Relaxed structures: V3Pb

A uniaxial stress strained V3Pb along [111]. Positive strain is tensile. The atoms and the rest of the lattice relaxed, so that the only stress is the imposed one.

V3Pb (Pm-3n), -1.6% uniaxial strain along [111], relaxed in PBE (Quantum ESPRESSO):
{"group": "R-3c", "cell": {"a": 7.154, "c": 8.556}, "sites": [["Pb", "6b", 0, 0, 0], ["V", "18e", 0, 0.2543, 0.75]]}

V3Pb (Pm-3n), -0.8% uniaxial strain along [111], relaxed in PBE (Quantum ESPRESSO):
{"group": "R-3c", "cell": {"a": 7.128, "c": 8.626}, "sites": [["Pb", "6b", 0, 0, 0], ["V", "18e", 0, 0.2523, 0.75]]}

V3Pb (Pm-3n), +0.8% uniaxial strain along [111], relaxed in PBE (Quantum ESPRESSO):
{"group": "R-3c", "cell": {"a": 7.072, "c": 8.765}, "sites": [["Pb", "6b", 0, 0, 0], ["V", "18e", 0, 0.2476, 0.25]]}

V3Pb (Pm-3n), +1.6% uniaxial strain along [111], relaxed in PBE (Quantum ESPRESSO):
{"group": "R-3c", "cell": {"a": 7.047, "c": 8.835}, "sites": [["Pb", "6b", 0, 0, 0], ["V", "18e", 0, 0.2453, 0.25]]}

V3Pb (Pm-3n), +1.6% uniaxial strain along [111], other dimensions held, relaxed in PBE (Quantum ESPRESSO):
{"group": "R-3c", "cell": {"a": 7.1, "c": 8.835}, "sites": [["Pb", "6b", 0, 0, 0], ["V", "18e", 0, 0.2467, 0.25]]}
